Relaxed structures: Pb3Sn2S4Se

One point defect at a time was put into Pb3Sn2S4Se: Pb vacancy (site 2 of 3); Pb vacancy (site 3 of 3); Sn-on-Pb antisite (site 3 of 3). The perfect cell has 30 atoms. Its lattice was held, and the atoms relaxed.

Pb3Sn2S4Se (Cm), relaxed in PW91 (VASP):
{"group": "Cm", "cell": {"a": 7.32, "b": 4.226, "c": 17.431, "beta": 98.05}, "sites": [["Pb", "2a", 0.1034, 0.5, 0.8009], ["Pb", "2a", 0.2022, 0, 0.5999], ["Pb", "2a", 0.4012, 0, 0.1926], ["S", "2a", 0.1935, 0.5, 0.094], ["S", "2a", 0.2972, 0, 0.9044], ["S", "2a", 0.3962, 0.5, 0.7026], ["S", "2a", 0.4951, 0, 0.5009], ["Se", "2a", 0.0975, 0, 0.3037], ["Sn", "2a", 0.0072, 0, 0.9969], ["Sn", "2a", 0.3066, 0.5, 0.4043]]}

A neutral Pb vacancy (site 2 of 3) in Pb3Sn2S4Se (Cm), 30-atom cell, relaxed in PBE (GPAW):
29
Lattice="0 7.3181 0 6.3377 -3.6591 0 -2.1126 -1.2197 -17.3186" pbc="T T T"
Sn 2.152 -1.197 -17.279
Sn -2.073 -1.215 -17.197
Sn 0.023 2.471 -17.197
S 4.256 0.018 -15.827
S -0.027 0.019 -15.691
S 2.116 3.626 -15.691
Pb 0.008 4.883 -13.754
Pb 4.23 -2.417 -13.748
Pb 2.134 1.212 -13.748
S 2.027 -1.269 -12.203
S 0.103 2.381 -12.192
S 4.226 2.557 -12.192
Pb -0.004 -0.004 -10.393
Pb 2.107 3.658 -10.393
S 0.075 4.922 -8.562
S 4.277 -2.693 -8.538
S 1.919 1.391 -8.538
Sn 2.076 -1.241 -7.057
Sn 4.246 2.418 -7.067
Sn -0.008 2.468 -7.067
Se -0.035 0.023 -5.397
Se 2.115 3.617 -5.397
Se 4.199 -0.015 -5.177
Pb 4.226 -2.42 -3.328
Pb 2.13 1.211 -3.328
Pb 0.001 4.879 -3.337
S 2.136 -1.206 -1.676
S 4.232 2.372 -1.697
S -0.055 2.479 -1.697

A neutral Pb vacancy (site 2 of 3) in Pb3Sn2S4Se (Cm), 30-atom cell, relaxed in PW91 (VASP):
29
Lattice="0 7.3197 0 6.339 -3.6598 0 -2.113 -1.2199 -17.2593" pbc="T T T"
Sn 2.141 -1.204 -17.221
Sn 0.011 2.463 -17.157
Sn -2.087 6.098 -17.157
S 4.246 0.012 -15.754
S -0.019 0.017 -15.625
S 2.118 3.635 -15.625
Pb 4.227 -2.415 -13.724
Pb 2.135 1.208 -13.724
Pb -0.002 4.879 -13.727
S 2.026 -1.27 -12.154
S 0.102 2.385 -12.144
S 4.23 2.556 -12.144
Pb -0.003 -0.005 -10.38
Pb 2.107 3.659 -10.38
S 4.278 -2.672 -8.502
S 1.938 1.381 -8.502
S 0.082 4.927 -8.535
Sn 4.242 2.415 -7.05
Sn -0.014 2.466 -7.05
Sn 2.087 -1.235 -7.043
Se -0.027 0.024 -5.348
Se 2.121 3.624 -5.348
Se 4.205 -0.012 -5.15
Pb 4.225 -2.432 -3.33
Pb 2.12 1.215 -3.33
Pb 0.008 4.884 -3.336
S 2.133 -1.208 -1.65
S 4.237 2.387 -1.667
S -0.04 2.476 -1.667

A neutral Pb vacancy (site 3 of 3) in Pb3Sn2S4Se (Cm), 30-atom cell, relaxed in PBE (GPAW):
29
Lattice="0 7.3181 0 6.3377 -3.6591 0 -2.1126 -1.2197 -17.3186" pbc="T T T"
Sn 2.098 -1.195 -17.23
Sn 0.046 2.466 -17.224
Sn -2.099 6.074 -17.23
S 0.147 -0.123 -15.752
S 4.192 0.189 -15.752
S 1.974 3.579 -15.7
Pb 2.13 1.233 -13.894
Pb 0.02 4.888 -13.894
S 2.001 -1.178 -12.087
S 4.206 2.322 -12.087
S 0.108 2.502 -12.081
Pb -0.005 0.012 -10.52
Pb 4.233 -0.01 -10.52
Pb 2.117 3.662 -10.529
S 2.107 1.184 -8.604
S -0.034 4.892 -8.604
S 4.254 -2.423 -8.436
Sn 2.114 -1.227 -7.062
Sn 4.22 2.444 -7.062
Sn -0.014 2.431 -7.017
Se -0.023 0.03 -5.235
Se 4.24 -0.035 -5.235
Se 2.101 3.652 -5.215
Pb 4.238 -2.432 -3.376
Pb 2.102 1.238 -3.353
Pb 0.011 4.861 -3.353
S 0.013 2.447 -1.784
S 2.084 -1.196 -1.524
S 4.231 2.403 -1.524

A neutral Pb vacancy (site 3 of 3) in Pb3Sn2S4Se (Cm), 30-atom cell, relaxed in PW91 (VASP):
29
Lattice="0 7.3197 0 6.339 -3.6598 0 -2.113 -1.2199 -17.2593" pbc="T T T"
Sn 2.102 -1.213 -17.161
Sn 4.227 2.427 -17.161
Sn 0.035 2.46 -17.161
S 0.141 -0.115 -15.699
S 4.197 0.18 -15.699
S 1.991 3.589 -15.658
Pb 2.123 1.225 -13.83
Pb 0.01 4.885 -13.83
S 2.007 -1.171 -12.054
S 4.216 2.324 -12.054
S 0.105 2.5 -12.052
Pb -0.014 0.013 -10.473
Pb 4.23 -0.019 -10.473
Pb 2.121 3.665 -10.475
S 2.113 1.199 -8.59
S -0.018 4.89 -8.59
S 4.247 -2.428 -8.438
Sn 2.11 -1.231 -7.031
Sn -0.013 2.433 -6.998
Sn 4.215 2.443 -7.031
Se -0.017 0.025 -5.221
Se 4.24 -0.027 -5.221
Se 2.107 3.656 -5.212
Pb 4.231 -2.437 -3.345
Pb 2.107 1.232 -3.333
Pb 0.008 4.869 -3.333
S 0.011 2.446 -1.756
S 2.094 -1.194 -1.538
S 4.239 2.41 -1.538

A neutral Sn-on-Pb antisite (site 3 of 3) in Pb3Sn2S4Se (Cm), 30-atom cell, relaxed in PBE (GPAW):
30
Lattice="0 7.3181 0 6.3377 -3.6591 0 -2.1126 -1.2197 -17.3186" pbc="T T T"
Sn -2.053 -1.194 -17.217
Sn 2.164 -1.181 -17.217
Sn 0.066 2.478 -17.221
S -0.026 -0.02 -15.669
S 4.195 -0.013 -15.669
S 2.07 3.634 -15.689
Pb 2.148 1.239 -13.86
Pb 0.034 4.9 -13.86
Sn 4.263 -2.417 -13.783
S 2.14 -1.267 -12.227
S -0.102 2.381 -12.237
S 4.198 2.487 -12.227
Pb 0.022 0.005 -10.366
Pb 4.241 0.016 -10.366
Pb 2.137 3.673 -10.366
S 4.186 -2.462 -8.743
S 2.078 1.198 -8.706
S -0.036 4.86 -8.706
Sn 2.137 -1.197 -6.974
Sn 4.257 2.45 -6.974
Sn 0.037 2.461 -6.97
Se -0.027 -0.018 -5.288
Se 4.196 -0.015 -5.288
Se 2.079 3.64 -5.289
Pb 4.253 -2.423 -3.296
Pb 2.132 1.236 -3.295
Pb 0.024 4.887 -3.295
S -0.043 2.415 -1.665
S 2.078 -1.241 -1.645
S 4.19 2.42 -1.645

A neutral Sn-on-Pb antisite (site 3 of 3) in Pb3Sn2S4Se (Cm), 30-atom cell, relaxed in PW91 (VASP):
30
Lattice="0 7.3197 0 6.339 -3.6598 0 -2.113 -1.2199 -17.2593" pbc="T T T"
Sn -2.058 -1.178 -17.185
Sn 2.177 -1.193 -17.185
Sn 0.069 2.48 -17.181
S 4.203 -0.054 -15.576
S -0.058 0.007 -15.576
S 2.087 3.645 -15.611
Sn 4.279 -2.409 -13.798
Pb 2.15 1.236 -13.826
Pb 0.032 4.904 -13.826
S 2.118 -1.251 -12.151
S -0.087 2.39 -12.177
S 4.202 2.46 -12.151
Pb 0.022 0.001 -10.364
Pb 4.238 0.019 -10.364
Pb 2.136 3.673 -10.363
S 4.181 -2.466 -8.677
S 2.079 1.201 -8.655
S -0.033 4.86 -8.655
Sn 2.141 -1.203 -6.979
Sn 0.035 2.46 -6.975
Sn 4.255 2.456 -6.979
Se 2.079 3.64 -5.251
Se -0.027 -0.018 -5.244
Se 4.197 -0.015 -5.244
Pb 4.247 -2.428 -3.314
Pb 2.138 1.231 -3.312
Pb 0.022 4.895 -3.312
S 2.08 -1.235 -1.617
S -0.05 2.411 -1.61
S 4.197 2.419 -1.617
